Relaxed structures: CaB2F8

Biaxial strain was applied to CaB2F8 in the (0001) plane. Positive strain is tensile. Indices refer to the conventional cell of the ordered crystal (P-3m1). The atoms and the rest of the lattice relaxed, so that the only stress is the imposed one.

CaB2F8 (P-3m1), -0.8% biaxial strain in the (0001) plane, relaxed in rev-vdW-DF2 (VASP):
{"group": "P-3m1", "cell": {"a": 5.593, "c": 5.048}, "sites": [["B", "2d", "1/3", "2/3", 0.344], ["Ca", "1a", 0, 0, 0], ["F", "2d", "1/3", "2/3", 0.616], ["F", "6i", 0.1957, 0.3913, 0.2424]]}

CaB2F8 (P-3m1), -0.8% biaxial strain in the (0001) plane, relaxed in LDA (SIESTA) (doubtful: it relaxed to a cell whose proportions differ from the given one's by over 8%):
{"group": "C2/m", "cell": {"a": 9.416, "b": 5.438, "c": 4.496, "beta": 90.02}, "sites": [["B", "4i", "1/6", 0.5, 0.3876], ["Ca", "2a", 0, 0, 0], ["F", "4i", 0.1667, 0.5, 0.6922], ["F", "4i", 0.1932, 0, 0.7248], ["F", "8j", 0.0966, 0.2899, 0.2752]]}

CaB2F8 (P-3m1), +0.8% biaxial strain in the (0001) plane, relaxed in rev-vdW-DF2 (VASP):
{"group": "C2/m", "cell": {"a": 9.844, "b": 5.684, "c": 4.897, "beta": 90.12}, "sites": [["B", "4i", 0.1681, 0.5, 0.6567], ["Ca", "2a", 0, 0, 0], ["F", "4i", 0.1598, 0.5, 0.3766], ["F", "4i", 0.193, 0, 0.2559], ["F", "8j", 0.1038, 0.296, 0.7683]]}

CaB2F8 (P-3m1), +1.6% biaxial strain in the (0001) plane, relaxed in rev-vdW-DF2 (VASP) (doubtful):
{"group": "C2/m", "cell": {"a": 9.922, "b": 5.729, "c": 4.824, "beta": 90.01}, "sites": [["B", "4i", 0.1668, 0.5, 0.6557], ["Ca", "2a", 0, 0, 0], ["F", "4i", 0.1658, 0.5, 0.3707], ["F", "4i", 0.1977, 0, 0.2415], ["F", "8j", 0.0997, 0.2974, 0.7615]]}

CaB2F8 (P-3m1), +1.6% biaxial strain in the (0001) plane, relaxed in LDA (SIESTA):
{"group": "C2/m", "cell": {"a": 9.644, "b": 5.569, "c": 4.385, "beta": 90.01}, "sites": [["B", "4i", 0.1667, 0.5, 0.6195], ["Ca", "2a", 0, 0, 0], ["F", "4i", 0.1665, 0.5, 0.3076], ["F", "4i", 0.1957, 0, 0.2668], ["F", "8j", 0.098, 0.2937, 0.7336]]}

CaB2F8 (P-3m1), +1.6% biaxial strain in the (0001) plane, other dimensions held, relaxed in rev-vdW-DF2 (VASP):
{"group": "C2/m", "cell": {"a": 9.922, "b": 5.729, "c": 4.953, "beta": 90.01}, "sites": [["B", "4i", 0.1668, 0.5, 0.3365], ["Ca", "2a", 0, 0, 0], ["F", "4i", 0.1663, 0.5, 0.6139], ["F", "4i", 0.198, 0, 0.7651], ["F", "8j", 0.0995, 0.2975, 0.2333]]}

CaB2F8 (P-3m1), +1.6% biaxial strain in the (0001) plane, other dimensions held, relaxed in LDA (SIESTA) (doubtful: it relaxed to a cell whose proportions differ from the given one's by over 8%):
{"group": "C2/m", "cell": {"a": 9.644, "b": 5.569, "c": 4.457, "beta": 90.02}, "sites": [["B", "4i", 0.1667, 0.5, 0.3763], ["Ca", "2a", 0, 0, 0], ["F", "4i", 0.1667, 0.5, 0.6832], ["F", "4i", 0.1958, 0, 0.7362], ["F", "8j", 0.0979, 0.2937, 0.2637]]}
